Relaxed structures: Ge7Si5

In Ge7Si5, one Si atom in 15 (site 4 of 5) was replaced by B, Ga or Sb. All runs used one cell of 36 atoms, in which the atoms and the lattice relaxed.

Ge7Si5 (P3m1), relaxed in r2SCAN (VASP):
{"group": "P3m1", "cell": {"a": 3.918, "c": 19.444}, "sites": [["Ge", "1a", 0, 0, 0.0216], ["Ge", "1a", 0, 0, 0.4788], ["Ge", "1a", 0, 0, 0.8112], ["Ge", "1b", "1/3", "2/3", 0.1866], ["Ge", "1b", "1/3", "2/3", 0.3137], ["Ge", "1b", "1/3", "2/3", 0.5236], ["Ge", "1b", "1/3", "2/3", 0.9767], ["Si", "1a", 0, 0, 0.1454], ["Si", "1a", 0, 0, 0.3549], ["Si", "1a", 0, 0, 0.6867], ["Si", "1b", "1/3", "2/3", 0.6478], ["Si", "1b", "1/3", "2/3", 0.8529]]}

Ge7Si5 (P3m1), relaxed in PBEsol (GPAW):
{"group": "P3m1", "cell": {"a": 3.925, "c": 19.469}, "sites": [["Ge", "1a", 0, 0, 0.1889], ["Ge", "1a", 0, 0, 0.5211], ["Ge", "1a", 0, 0, 0.9786], ["Ge", "1b", "1/3", "2/3", 0.0234], ["Ge", "1b", "1/3", "2/3", 0.4762], ["Ge", "1b", "1/3", "2/3", 0.6863], ["Ge", "1b", "1/3", "2/3", 0.8133], ["Si", "1a", 0, 0, 0.3134], ["Si", "1a", 0, 0, 0.6451], ["Si", "1a", 0, 0, 0.8546], ["Si", "1b", "1/3", "2/3", 0.1473], ["Si", "1b", "1/3", "2/3", 0.3519]]}

B substituting for Si (site 4 of 5) in Ge7Si5 (P3m1), 1 in 15, relaxed in r2SCAN (VASP):
{"group": "P31m", "cell": {"a": 6.719, "c": 19.349}, "sites": [["B", "1a", 0, 0, 0.686], ["Ge", "1a", 0, 0, 0.0222], ["Ge", "1a", 0, 0, 0.4777], ["Ge", "1a", 0, 0, 0.7974], ["Ge", "2b", "1/3", "2/3", 0.0195], ["Ge", "2b", "1/3", "2/3", 0.4824], ["Ge", "2b", "1/3", "2/3", 0.8095], ["Ge", "3c", 0, 0.6647, 0.3143], ["Ge", "3c", 0, 0.6651, 0.1868], ["Ge", "3c", 0, 0.6698, 0.9733], ["Ge", "3c", 0, 0.6719, 0.5291], ["Si", "1a", 0, 0, 0.146], ["Si", "1a", 0, 0, 0.3545], ["Si", "2b", "1/3", "2/3", 0.1438], ["Si", "2b", "1/3", "2/3", 0.3579], ["Si", "2b", "1/3", "2/3", 0.6851], ["Si", "3c", 0, 0.6733, 0.8494], ["Si", "3c", 0, 0.7011, 0.6538]]}

B substituting for Si (site 4 of 5) in Ge7Si5 (P3m1), 1 in 15, relaxed in PBEsol (GPAW):
{"group": "P31m", "cell": {"a": 6.726, "c": 19.378}, "sites": [["B", "1a", 0, 0, 0.3141], ["Ge", "1a", 0, 0, 0.2036], ["Ge", "1a", 0, 0, 0.5224], ["Ge", "1a", 0, 0, 0.9776], ["Ge", "2b", "1/3", "2/3", 0.191], ["Ge", "2b", "1/3", "2/3", 0.517], ["Ge", "2b", "1/3", "2/3", 0.9808], ["Ge", "3c", 0, 0.3278, 0.4703], ["Ge", "3c", 0, 0.3299, 0.0271], ["Ge", "3c", 0, 0.3353, 0.813], ["Ge", "3c", 0, 0.3357, 0.6856], ["Si", "1a", 0, 0, 0.6456], ["Si", "1a", 0, 0, 0.8537], ["Si", "2b", "1/3", "2/3", 0.3156], ["Si", "2b", "1/3", "2/3", 0.6416], ["Si", "2b", "1/3", "2/3", 0.8565], ["Si", "3c", 0, 0.2973, 0.3456], ["Si", "3c", 0, 0.3261, 0.151]]}

Ga substituting for Si (site 4 of 5) in Ge7Si5 (P3m1), 1 in 15, relaxed in r2SCAN (VASP):
{"group": "P31m", "cell": {"a": 6.79, "c": 19.487}, "sites": [["Ga", "1a", 0, 0, 0.3143], ["Ge", "1a", 0, 0, 0.1888], ["Ge", "1a", 0, 0, 0.52], ["Ge", "1a", 0, 0, 0.9788], ["Ge", "2b", "1/3", "2/3", 0.1895], ["Ge", "2b", "1/3", "2/3", 0.5225], ["Ge", "2b", "1/3", "2/3", 0.9775], ["Ge", "3c", 0, 0.3323, 0.6865], ["Ge", "3c", 0, 0.3326, 0.8132], ["Ge", "3c", 0, 0.3349, 0.0236], ["Ge", "3c", 0, 0.3364, 0.4752], ["Si", "1a", 0, 0, 0.6439], ["Si", "1a", 0, 0, 0.8552], ["Si", "2b", "1/3", "2/3", 0.3142], ["Si", "2b", "1/3", "2/3", 0.6457], ["Si", "2b", "1/3", "2/3", 0.8542], ["Si", "3c", 0, 0.3322, 0.1469], ["Si", "3c", 0, 0.3389, 0.352]]}

Ga substituting for Si (site 4 of 5) in Ge7Si5 (P3m1), 1 in 15, relaxed in PBEsol (GPAW):
{"group": "P31m", "cell": {"a": 6.803, "c": 19.524}, "sites": [["Ga", "1a", 0, 0, 0.3144], ["Ge", "1a", 0, 0, 0.1887], ["Ge", "1a", 0, 0, 0.5196], ["Ge", "1a", 0, 0, 0.979], ["Ge", "2b", "1/3", "2/3", 0.1898], ["Ge", "2b", "1/3", "2/3", 0.5225], ["Ge", "2b", "1/3", "2/3", 0.9774], ["Ge", "3c", 0, 0.332, 0.6865], ["Ge", "3c", 0, 0.3323, 0.813], ["Ge", "3c", 0, 0.3353, 0.0237], ["Ge", "3c", 0, 0.3367, 0.4751], ["Si", "1a", 0, 0, 0.6436], ["Si", "1a", 0, 0, 0.8554], ["Si", "2b", "1/3", "2/3", 0.3145], ["Si", "2b", "1/3", "2/3", 0.6458], ["Si", "2b", "1/3", "2/3", 0.854], ["Si", "3c", 0, 0.3325, 0.1471], ["Si", "3c", 0, 0.3403, 0.3518]]}

Sb substituting for Si (site 4 of 5) in Ge7Si5 (P3m1), 1 in 15, relaxed in r2SCAN (VASP):
{"group": "P31m", "cell": {"a": 6.841, "c": 19.505}, "sites": [["Ge", "1a", 0, 0, 0.0212], ["Ge", "1a", 0, 0, 0.4803], ["Ge", "1a", 0, 0, 0.8218], ["Ge", "2b", "1/3", "2/3", 0.0228], ["Ge", "2b", "1/3", "2/3", 0.4762], ["Ge", "2b", "1/3", "2/3", 0.8121], ["Ge", "3c", 0, 0.6621, 0.5211], ["Ge", "3c", 0, 0.6648, 0.9782], ["Ge", "3c", 0, 0.6676, 0.1864], ["Ge", "3c", 0, 0.668, 0.3136], ["Sb", "1a", 0, 0, 0.6858], ["Si", "1a", 0, 0, 0.1451], ["Si", "1a", 0, 0, 0.3557], ["Si", "2b", "1/3", "2/3", 0.1463], ["Si", "2b", "1/3", "2/3", 0.353], ["Si", "2b", "1/3", "2/3", 0.6876], ["Si", "3c", 0, 0.6366, 0.644], ["Si", "3c", 0, 0.6618, 0.8547]]}

Sb substituting for Si (site 4 of 5) in Ge7Si5 (P3m1), 1 in 15, relaxed in PBEsol (GPAW):
{"group": "P31m", "cell": {"a": 6.849, "c": 19.524}, "sites": [["Ge", "1a", 0, 0, 0.1782], ["Ge", "1a", 0, 0, 0.5196], ["Ge", "1a", 0, 0, 0.9792], ["Ge", "2b", "1/3", "2/3", 0.1879], ["Ge", "2b", "1/3", "2/3", 0.5238], ["Ge", "2b", "1/3", "2/3", 0.9773], ["Ge", "3c", 0, 0.3318, 0.6864], ["Ge", "3c", 0, 0.3321, 0.8135], ["Ge", "3c", 0, 0.3354, 0.0218], ["Ge", "3c", 0, 0.3375, 0.479], ["Sb", "1a", 0, 0, 0.3141], ["Si", "1a", 0, 0, 0.6441], ["Si", "1a", 0, 0, 0.8551], ["Si", "2b", "1/3", "2/3", 0.3123], ["Si", "2b", "1/3", "2/3", 0.6471], ["Si", "2b", "1/3", "2/3", 0.8535], ["Si", "3c", 0, 0.3385, 0.1454], ["Si", "3c", 0, 0.3621, 0.3558]]}
